Computed properties of HfTiS3Se (Cm)

HfTiS3Se was derived from HfZrS3Se (Cm; itself made from HfS2 by substitution) by replacing Zr by Ti.

VASP relaxed the cell in r2SCAN+D3(BJ), with PBE PAW potentials (S, Ti_sv, Se, Hf_pv), a 450 eV cutoff, Gaussian smearing of 0.1 eV. That geometry also served for the hybrid HSE06+D3(BJ) (VASP) and RPA@r2SCAN (VASP). A copy was also relaxed with rev-vdW-DF2 (VASP).

Computing times, on virtual CPUs of a shared Intel Xeon server
Method | k-points | One run
r2SCAN+D3(BJ) (VASP) | 11×7×11 | not given
r2SCAN+D3(BJ) (GPAW) | 11×7×11 | 16 min on 8 CPUs
rev-vdW-DF2 (VASP) | 11×7×11 | not given
HSE06+D3(BJ) (VASP) | 10×6×10 | not given
RPA@r2SCAN (VASP) | n/a | not given
One run is the wall time to compute the 6-atom cell from scratch, at fixed geometry with those k-points, plus any analysis of its bands, orbitals and charges, which differs between methods. HSE06+D3(BJ) (VASP) takes its exact exchange from every second k-point along each axis. The RPA's time for a cell covers about twenty starts of its program, on the primitive cell and several k-meshes, which count as one run.

The formation energy's elemental references include the S8 molecule. The RPA's numerical error is about 5 meV per atom in a crystal with a clear gap and 15 in one without, or at times three times that, so it doesn't resolve smaller differences. The density of states is a broadened average over interpolated bands, and can be 20% or more from the value at the Fermi level itself.

The crystal is monoclinic (Cm). Its primitive cell in POSCAR format:
HfTiS3Se
1.0
0 3.5501 0
-2.8043 0 5.4673
3.8237 -1.775 5.4918
S Se Ti Hf
3 1 1 1
Direct
0.3813 0.964 0.7626
0.6156 0.0403 0.2313
0.8768 0.4504 0.7536
0.1326 0.541 0.2653
0.9989 0.0022 0.9977
0.4948 0.5021 0.9895

Property | Method and value
Band gap (eV) | r2SCAN+D3(BJ) gives 0.35, HSE06+D3(BJ) gives 0.81, rev-vdW-DF2 gives 0.00
Formation energy (eV/atom) | r2SCAN+D3(BJ) gives −1.637, rev-vdW-DF2 gives −1.490, RPA@r2SCAN gives −1.561
Volume per atom (Å³) | r2SCAN+D3(BJ) gives 21.48, rev-vdW-DF2 gives 21.24
Density of states at E_F (states/eV per atom) | rev-vdW-DF2 gives 0.10

In r2SCAN+D3(BJ) the valence edge is mainly S p and Se p; the conduction edge is mainly Ti d.